Triclinic MgCd2ZnTe2S2 from first principles

MgCd2ZnTe2S2 was built from MgCd2ZnTe4 (I-4; itself made from CdZnTe2 by substitution) by replacing 50% of the Te by S in an ordered pattern.

Structure relaxed by PBEsol in the program VASP. Also run on that structure: the hybrid HSE06@PBE (GPAW). Relaxed separately: the machine-learned potential PET-OMat-S.

Computing times, on virtual CPUs of a shared server
Method | k-points | One run
PBEsol (VASP) | 5×5×5 | not given
GLLB-SC (GPAW) | 5×5×5 | 6.3 min on 2 CPUs
HSE06@PBE (GPAW) | 3×3×3 | 6 min on 2 CPUs
PET-OMat-S | n/a | under 1 s on 1 CPU
One run is the wall time to compute the 8-atom cell from scratch, at fixed geometry with those k-points, plus any analysis of its bands, orbitals and charges, which differs between methods.

Spin-orbit coupling is left out of the properties listed below, though the crystal holds Te. The formation energy's elemental references include the S8 molecule.

Property | Method and value
Band gap (eV) | PBEsol gives 1.20, HSE06@PBE gives 2.11
Formation energy (eV/atom) | PBEsol gives −0.653, PET-OMat-S gives −0.698
Volume per atom (Å³) | PBEsol gives 27.08, PET-OMat-S gives 28.46
Bulk modulus (GPa) | PET-OMat-S gives 45
Harmonic-mean electron mass (m_e) | PBEsol gives 0.121
Harmonic-mean hole mass (m_e) | PBEsol gives 0.28

In PBEsol the gap is direct; the valence edge is mainly Te p and S p; the conduction edge is mainly Cd s, Te s and S s.

At 0 K, PET-OMat-S finds no imaginary vibration in a supercell of 64 atoms. Its PBEsol energy of mixing from MgCd2ZnTe4 and MgCd2ZnS4 in the I-4 structure is +22 meV/atom.

The crystal is triclinic (P1). Its primitive cell in extended XYZ format, in Å:
8
Lattice="-3.0514 3.0121 6.003 2.9551 -3.0184 5.9578 3.0516 3.0184 -6.0061" pbc="T T T"
Mg 5.712 0.035 -0.051
Zn 0.001 2.781 2.983
Cd 3.005 0.203 2.972
Cd 0.166 0.03 5.982
S 1.42 1.597 4.412
S 1.553 -1.459 7.523
Te 1.582 1.38 -1.537
Te 1.385 4.468 1.512